Trigonal Ag2AlGaTe4 from first principles

This crystal was built from AgAlTe2 (P3m1; itself made from CdSe by substitution) by making a 1 + 1 superlattice of Al and Ga (0001) planes (on the ordered crystal's own axes).

Method
The geometry is from PBEsol (GPAW, 500 eV cutoff) under symmetry constraints. Values from the machine-learned potential PET-MAD-S 1.6 and LDA (VASP) follow a separate relaxation.

Computing times, on virtual CPUs of a shared server
Method | k-points | One run
PBEsol (GPAW) | 6×6×2 | 63 s on 2 CPUs
LDA (VASP) | 6×6×2 | not given
HSE06 (VASP) | 4×4×1 | not given
PET-MAD-S 1.6 | n/a | under 1 s on 1 CPU
One run is the wall time to compute the 8-atom cell from scratch, at fixed geometry with those k-points, plus any analysis of its bands, orbitals and charges, which differs between methods.

Structure
The crystal is trigonal (P3m1). Its primitive cell in JSON:
{"lattice_angstrom": [[4.4045, 0.0, 0.0], [-2.2022, 3.8144, 0.0], [0.0, 0.0, 14.4332]], "species": ["Ga", "Al", "Ag", "Ag", "Te", "Te", "Te", "Te"], "fractional": [[0.0, 0.0, 0.2602], [0.0, 0.0, 0.7605], [0.3333, 0.6667, 0.4923], [0.3333, 0.6667, 0.9945], [0.0, 0.0, 0.4376], [0.0, 0.0, 0.9362], [0.3333, 0.6667, 0.1853], [0.3333, 0.6667, 0.6851]]}

Al has 4 Te at 2.54 to 2.77 Å; Ga has 4 Te at 2.56 to 2.76 Å; Ag has 4 Te at 2.66 to 2.78 Å.

Stability
At 0 K, PET-MAD-S 1.6 finds no imaginary vibration in a supercell of 32 atoms.

Properties
Method | Formation energy (eV/atom) | Volume per atom (Å³) | Bulk modulus (GPa)
PBEsol | −0.157 | 30.31 | n/a
PET-MAD-S 1.6 | −0.288 | 31.34 | 43
LDA | −0.143 | 29.57 | n/a

It has no band gap in PBEsol.